Relaxed structures: ScWF6

In ScWF6, every Sc atom was replaced by Y or Lu. Each began in the structure of ScWF6, and the atoms and the lattice relaxed within its symmetry.

ScWF6 (Fm-3m), relaxed in r2SCAN (VASP):
{"group": "Fm-3m", "cell": {"a": 8.119}, "sites": [["F", "24e", 0, 0, 0.2507], ["Sc", "4a", 0, 0, 0], ["W", "4b", 0, 0, 0.5]]}

ScWF6 (Fm-3m), relaxed in PBEsol (VASP):
{"group": "Fm-3m", "cell": {"a": 8.083}, "sites": [["F", "24e", 0, 0, 0.2513], ["Sc", "4a", 0, 0, 0], ["W", "4b", 0, 0, 0.5]]}

ScWF6 (Fm-3m), relaxed in WC (GPAW):
{"group": "Fm-3m", "cell": {"a": 8.07}, "sites": [["F", "24e", 0, 0, 0.2514], ["Sc", "4a", 0, 0, 0], ["W", "4b", 0, 0, 0.5]]}

ScWF6 (Fm-3m), relaxed in mBEEF (VASP):
{"group": "Fm-3m", "cell": {"a": 8.135}, "sites": [["F", "24e", 0, 0, 0.2521], ["Sc", "4a", 0, 0, 0], ["W", "4b", 0, 0, 0.5]]}

ScWF6 (Fm-3m), relaxed in optB88-vdW (SIESTA):
{"group": "Fm-3m", "cell": {"a": 8.136}, "sites": [["F", "24e", 0, 0, 0.2505], ["Sc", "4a", 0, 0, 0], ["W", "4b", 0, 0, 0.5]]}

YWF6 (Fm-3m), relaxed in PBEsol (VASP):
{"group": "Fm-3m", "cell": {"a": 8.388}, "sites": [["F", "24e", 0, 0, 0.2581], ["W", "4b", 0, 0, 0.5], ["Y", "4a", 0, 0, 0]]}

YWF6 (Fm-3m), relaxed in WC (GPAW):
{"group": "Fm-3m", "cell": {"a": 8.376}, "sites": [["F", "24e", 0, 0, 0.258], ["W", "4b", 0, 0, 0.5], ["Y", "4a", 0, 0, 0]]}

YWF6 (Fm-3m), relaxed in mBEEF (VASP):
{"group": "Fm-3m", "cell": {"a": 8.424}, "sites": [["F", "24e", 0, 0, 0.2582], ["W", "4b", 0, 0, 0.5], ["Y", "4a", 0, 0, 0]]}

LuWF6 (Fm-3m), relaxed in r2SCAN (VASP):
{"group": "Fm-3m", "cell": {"a": 8.363}, "sites": [["F", "24e", 0, 0, 0.2553], ["Lu", "4a", 0, 0, 0], ["W", "4b", 0, 0, 0.5]]}

LuWF6 (Fm-3m), relaxed in PBEsol (VASP):
{"group": "Fm-3m", "cell": {"a": 8.325}, "sites": [["F", "24e", 0, 0, 0.2557], ["Lu", "4a", 0, 0, 0], ["W", "4b", 0, 0, 0.5]]}

LuWF6 (Fm-3m), relaxed in WC (GPAW):
{"group": "Fm-3m", "cell": {"a": 8.318}, "sites": [["F", "24e", 0, 0, 0.2559], ["Lu", "4a", 0, 0, 0], ["W", "4b", 0, 0, 0.5]]}

LuWF6 (Fm-3m), relaxed in mBEEF (VASP):
{"group": "Fm-3m", "cell": {"a": 8.346}, "sites": [["F", "24e", 0, 0, 0.2555], ["Lu", "4a", 0, 0, 0], ["W", "4b", 0, 0, 0.5]]}

LuWF6 (Fm-3m), relaxed in optB88-vdW (SIESTA):
{"group": "Fm-3m", "cell": {"a": 8.398}, "sites": [["F", "24e", 0, 0, 0.2555], ["Lu", "4a", 0, 0, 0], ["W", "4b", 0, 0, 0.5]]}

LuWF6 (Fm-3m), held on the lattice of ScWF6, relaxed in r2SCAN (VASP):
{"group": "Fm-3m", "cell": {"a": 8.118}, "sites": [["F", "24e", 0, 0, 0.2546], ["Lu", "4a", 0, 0, 0], ["W", "4b", 0, 0, 0.5]]}

LuWF6 (Fm-3m), held on the lattice of ScWF6, relaxed in PBEsol (VASP):
{"group": "Fm-3m", "cell": {"a": 8.083}, "sites": [["F", "24e", 0, 0, 0.2549], ["Lu", "4a", 0, 0, 0], ["W", "4b", 0, 0, 0.5]]}

LuWF6 (Fm-3m), held on the lattice of ScWF6, relaxed in WC (GPAW):
{"group": "Fm-3m", "cell": {"a": 8.071}, "sites": [["F", "24e", 0, 0, 0.2552], ["Lu", "4a", 0, 0, 0], ["W", "4b", 0, 0, 0.5]]}

LuWF6 (Fm-3m), held on the lattice of ScWF6, relaxed in mBEEF (VASP):
{"group": "Fm-3m", "cell": {"a": 8.134}, "sites": [["F", "24e", 0, 0, 0.2551], ["Lu", "4a", 0, 0, 0], ["W", "4b", 0, 0, 0.5]]}
